Relaxed structures: Sn3Si3N8

In Sn3Si3N8, a fraction x of the Sn atoms was replaced by Ge. Every composition used one cell of 14 atoms with 3 of these sites, and the atoms and the lattice relaxed.

Sn2GeSi3N8 (Pm), relaxed in r2SCAN (VASP) (doubtful):
{"group": "Pm", "cell": {"a": 7.997, "b": 3.097, "c": 8.094, "beta": 118.32}, "sites": [["Ge", "1b", 0.8418, 0.5, 0.2482], ["N", "1a", 0.3248, 0, 0.6464], ["N", "1a", 0.3487, 0, 0.06], ["N", "1a", 0.6806, 0, 0.6213], ["N", "1a", 0.9887, 0, 0.3187], ["N", "1b", 0.2981, 0.5, 0.3302], ["N", "1b", 0.6598, 0.5, 0.3279], ["N", "1b", 0.7082, 0.5, 0.9945], ["N", "1b", 0.9883, 0.5, 0.692], ["Si", "1a", 0.2359, 0, 0.4049], ["Si", "1b", 0.4127, 0.5, 0.1885], ["Si", "1b", 0.7468, 0.5, 0.5673], ["Sn", "1a", 0.1606, 0, 0.7738], ["Sn", "1a", 0.6049, 0, 0.8265]]}

Sn2GeSi3N8 (Pm), relaxed in LDA (SIESTA):
{"group": "Pm", "cell": {"a": 7.903, "b": 3.087, "c": 7.973, "beta": 117.21}, "sites": [["Ge", "1b", 0.8512, 0.5, 0.2527], ["N", "1a", 0.3242, 0, 0.6511], ["N", "1a", 0.356, 0, 0.0509], ["N", "1a", 0.6565, 0, 0.6086], ["N", "1a", 0.9974, 0, 0.3339], ["N", "1b", 0.2989, 0.5, 0.3256], ["N", "1b", 0.6594, 0.5, 0.323], ["N", "1b", 0.743, 0.5, 0.9959], ["N", "1b", 0.9728, 0.5, 0.7016], ["Si", "1a", 0.245, 0, 0.4084], ["Si", "1b", 0.4147, 0.5, 0.1812], ["Si", "1b", 0.7316, 0.5, 0.562], ["Sn", "1a", 0.1463, 0, 0.7683], ["Sn", "1a", 0.6031, 0, 0.8369]]}

SnGe2Si3N8 (Pm), relaxed in LDA (SIESTA):
{"group": "Pm", "cell": {"a": 7.754, "b": 3.034, "c": 7.915, "beta": 117.91}, "sites": [["Ge", "1a", 0.1504, 0, 0.7647], ["Ge", "1b", 0.8464, 0.5, 0.253], ["N", "1a", 0.316, 0, 0.6567], ["N", "1a", 0.3352, 0, 0.0333], ["N", "1a", 0.6712, 0, 0.6194], ["N", "1a", 0.9927, 0, 0.3383], ["N", "1b", 0.2964, 0.5, 0.3281], ["N", "1b", 0.6518, 0.5, 0.3211], ["N", "1b", 0.7521, 0.5, 0.9969], ["N", "1b", 0.9993, 0.5, 0.6991], ["Si", "1a", 0.241, 0, 0.4121], ["Si", "1b", 0.4013, 0.5, 0.1722], ["Si", "1b", 0.7444, 0.5, 0.5674], ["Sn", "1a", 0.6016, 0, 0.8379]]}

Ge3Si3N8 (Pm), relaxed in LDA (SIESTA):
{"group": "Pm", "cell": {"a": 7.798, "b": 2.984, "c": 7.806, "beta": 119.53}, "sites": [["Ge", "1a", 0.1686, 0, 0.7666], ["Ge", "1a", 0.5943, 0, 0.8251], ["Ge", "1b", 0.8336, 0.5, 0.2415], ["N", "1a", 0.3292, 0, 0.6565], ["N", "1a", 0.3372, 0, 0.0392], ["N", "1a", 0.6967, 0, 0.6571], ["N", "1a", 0.9863, 0, 0.3091], ["N", "1b", 0.0145, 0.5, 0.6939], ["N", "1b", 0.3032, 0.5, 0.3305], ["N", "1b", 0.6602, 0.5, 0.336], ["N", "1b", 0.6689, 0.5, 0.9748], ["Si", "1a", 0.2394, 0, 0.4055], ["Si", "1b", 0.4076, 0.5, 0.1763], ["Si", "1b", 0.7603, 0.5, 0.588]]}
